Relaxed structures: ScAlGaN3

Films of ScAlGaN3 with (010) faces were cut to different thicknesses. Each has the bulk's composition, and bare surfaces. Indices refer to the conventional cell of the ordered crystal (C2/c). The in-plane lattice was held at the bulk's, and all atoms relaxed.

The (010) surface of ScAlGaN3 (C2/c), 4.6 Å film, relaxed in PBE:
12
Lattice="5.2362 0 0 -1.6126 4.9407 0 0 0 16.0674" pbc="T T F"
Sc -0.806 2.47 6.547
Ga 2.618 0 6.633
N 0.969 1.191 6.64
N 2.654 3.75 6.64
Al 0 0 8.037
N 3.524 1.235 8.034
Al 1.812 2.47 8.031
N 0.1 3.706 8.034
N 0.843 1.28 9.427
Ga -0.806 2.47 9.435
N 2.781 3.661 9.427
Sc 2.618 0 9.52

The (010) surface of ScAlGaN3 (C2/c), 9.3 Å film, relaxed in PBE:
24
Lattice="5.2362 0 0 -1.6126 4.9407 0 0 0 20.6968" pbc="T T F"
N 0.976 1.193 6.648
Sc -0.806 2.47 6.555
N 2.647 3.748 6.648
Ga 2.618 0 6.709
Al 0 0 7.89
Al 1.812 2.47 7.94
N 3.559 1.259 7.999
N 0.065 3.681 7.999
N 0.879 1.289 9.512
N 2.744 3.652 9.512
Sc 2.618 0 9.614
Ga -0.806 2.47 9.627
Sc 0 0 11.082
Ga 1.812 2.47 11.07
N 3.497 1.289 11.185
N 0.126 3.652 11.185
N 0.941 1.259 12.698
N 2.683 3.681 12.698
Al 2.618 0 12.807
Al -0.806 2.47 12.757
Ga 0 0 13.988
N 3.594 1.193 14.049
N 0.029 3.748 14.049
Sc 1.812 2.47 14.142

The (010) surface of ScAlGaN3 (C2/c), 13.9 Å film, relaxed in PBE:
36
Lattice="5.2362 0 0 -1.6126 4.9407 0 0 0 25.3263" pbc="T T F"
N 0.977 1.193 6.65
Sc -0.806 2.47 6.553
N 2.647 3.748 6.65
Ga 2.618 0 6.703
Al 0 0 7.907
N 3.56 1.258 8.006
Al 1.812 2.47 7.957
N 0.064 3.683 8.006
N 0.877 1.296 9.504
N 2.746 3.644 9.504
Sc 2.618 0 9.605
Ga -0.806 2.47 9.589
Sc 0 0 11.129
Ga 1.812 2.47 11.129
N 3.486 1.277 11.221
N 0.137 3.664 11.221
Al -0.806 2.47 12.631
Al 2.618 0 12.695
N 0.906 1.235 12.663
N 2.718 3.706 12.663
N 3.562 1.193 14.106
N 0.062 3.747 14.106
Ga 0 0 14.197
Sc 1.812 2.47 14.197
Ga 2.618 0 15.738
Sc -0.806 2.47 15.721
N 0.935 1.174 15.823
N 2.689 3.767 15.823
N 3.488 1.212 17.32
N 0.136 3.728 17.32
Al 0 0 17.369
Al 1.812 2.47 17.42
Ga -0.806 2.47 18.623
N 0.835 1.278 18.677
N 2.789 3.663 18.677
Sc 2.618 0 18.773
